Trigonal Ba3Ti2MnO9 from first principles

Ba3Ti2MnO9 was modelled from Ba3Hf2MnO9 (P-3m1) by replacing Hf by Ti.

Method
The geometry is from PBEsol (VASP, 520 eV cutoff) under symmetry constraints. Single-point runs followed with the hybrid HSE06 (VASP) and local-orbital LDA+U (SIESTA; U = 4.5 eV on Mn 3d, U = 3.5 eV on Ti 3d).

Computing times, on virtual CPUs of a shared Intel Xeon server
Method | k-points | One run
PBEsol (VASP) | 5×5×3 | not given
LDA+U (SIESTA) | 5×5×3 | 2.3 min on 4 CPUs
r2SCAN (Quantum ESPRESSO) | 5×5×3 | not given
HSE06 (VASP) | 3×3×2 | not given
DD-r2SCANH (VASP) | 3×3×2 | not given
PBEsol+DMFT (w2dynamics) | 8×8×6 | not given
One run is the wall time to compute the 15-atom cell from scratch, at fixed geometry with those k-points, plus any analysis of its bands, orbitals and charges, which differs between methods. One run of DD-r2SCANH (VASP) leaves out the run for its permittivity. DMFT's k-points and times are for primitive cells, which can have fewer atoms, and one run covers its bands and all the iterations of its loop.

The formation energy's elemental references include antiferromagnetic fcc Mn. The spins were started parallel, and another order may lie lower.

Properties
Band gap (eV): PBEsol gives 1.08, HSE06 gives 2.89, LDA+U gives 1.40
Formation energy (eV/atom): PBEsol gives −2.956
Spin moment per atom (μB): PBEsol gives 0.20, HSE06 gives 0.20, LDA+U gives 0.20
Volume per atom (Å³): PBEsol gives 12.19

In PBEsol the valence edge is mainly Mn d and O p; the conduction edge is mainly Mn d and Ti d. Dynamical mean-field theory (PBEsol+DMFT in w2dynamics; U = 6.8 eV and J = 0.76 eV on Mn d; a static U of 8 eV on O p) describes the paramagnet at 600 K. Such results depend on U and J, and a gap is typically 0.6 eV off. The paramagnet is an insulator, whose states are 53% Mn d just below the gap and 63% just above. It has a gap of about 2.3 eV and unscreened d moments of up to 2.9 μB.

Structure
The crystal is trigonal (P-3m1). Its primitive cell in extended XYZ format, in Å:
15
Lattice="5.5653 0 0 -2.7826 4.8197 0 0 0 6.8158" pbc="T T T"
O 2.783 0 0
O -1.391 2.41 0
O 1.391 2.41 0
O -1.415 4.03 4.522
O 4.197 0.79 2.294
O 0 1.58 4.522
O 2.783 3.24 2.294
O 1.415 4.03 4.522
O 1.368 0.79 2.294
Mn 0 0 3.408
Ba 0 0 0
Ba 0 3.213 2.286
Ba 2.783 1.607 4.53
Ti 0 3.213 5.66
Ti 2.783 1.607 1.156